Relaxed structures: ScTe2

A uniaxial stress strained ScTe2 along [010]. Positive strain is tensile. The atoms and the rest of the lattice relaxed, so that the only stress is the imposed one.

ScTe2 (Immm), relaxed in r2SCAN (VASP):
{"group": "Immm", "cell": {"a": 4.004, "b": 5.967, "c": 13.839}, "sites": [["Sc", "4i", 0, 0, 0.3655], ["Te", "4g", 0, 0.252, 0], ["Te", "4j", 0, 0.5, 0.2853]]}

ScTe2 (Immm), +0.5% uniaxial strain along [010], relaxed in r2SCAN (VASP):
{"group": "Immm", "cell": {"a": 3.997, "b": 5.997, "c": 13.833}, "sites": [["Sc", "4i", 0, 0, 0.3657], ["Te", "4g", 0, 0.2524, 0], ["Te", "4j", 0, 0.5, 0.2853]]}

ScTe2 (Immm), +0.5% uniaxial strain along [010], relaxed in PBEsol (Quantum ESPRESSO):
{"group": "Immm", "cell": {"a": 3.88, "b": 5.953, "c": 13.505}, "sites": [["Sc", "4i", 0, 0, 0.3672], ["Te", "4g", 0, 0.2511, 0], ["Te", "4j", 0, 0.5, 0.2899]]}

ScTe2 (Immm), +1% uniaxial strain along [010], relaxed in r2SCAN (VASP):
{"group": "Immm", "cell": {"a": 3.99, "b": 6.027, "c": 13.825}, "sites": [["Sc", "4i", 0, 0, 0.3659], ["Te", "4g", 0, 0.2528, 0], ["Te", "4j", 0, 0.5, 0.2853]]}

ScTe2 (Immm), +1% uniaxial strain along [010], relaxed in PBEsol (Quantum ESPRESSO):
{"group": "Immm", "cell": {"a": 3.876, "b": 5.983, "c": 13.49}, "sites": [["Sc", "4i", 0, 0, 0.3671], ["Te", "4g", 0, 0.2515, 0], ["Te", "4j", 0, 0.5, 0.2902]]}

ScTe2 (Immm), +1.5% uniaxial strain along [010], relaxed in r2SCAN (VASP):
{"group": "Immm", "cell": {"a": 3.984, "b": 6.057, "c": 13.816}, "sites": [["Sc", "4i", 0, 0, 0.366], ["Te", "4g", 0, 0.2533, 0], ["Te", "4j", 0, 0.5, 0.2853]]}

ScTe2 (Immm), +1.5% uniaxial strain along [010], relaxed in PBEsol (Quantum ESPRESSO):
{"group": "Immm", "cell": {"a": 3.873, "b": 6.013, "c": 13.474}, "sites": [["Sc", "4i", 0, 0, 0.367], ["Te", "4g", 0, 0.2519, 0], ["Te", "4j", 0, 0.5, 0.2904]]}

ScTe2 (Immm), +1.5% uniaxial strain along [010], other dimensions held, relaxed in r2SCAN (VASP):
{"group": "Immm", "cell": {"a": 4.004, "b": 6.057, "c": 13.838}, "sites": [["Sc", "4i", 0, 0, 0.3658], ["Te", "4g", 0, 0.2534, 0], ["Te", "4j", 0, 0.5, 0.2849]]}

ScTe2 (Immm), +1.5% uniaxial strain along [010], other dimensions held, relaxed in PBEsol (Quantum ESPRESSO):
{"group": "Immm", "cell": {"a": 3.884, "b": 6.013, "c": 13.519}, "sites": [["Sc", "4i", 0, 0, 0.3671], ["Te", "4g", 0, 0.2519, 0], ["Te", "4j", 0, 0.5, 0.2898]]}
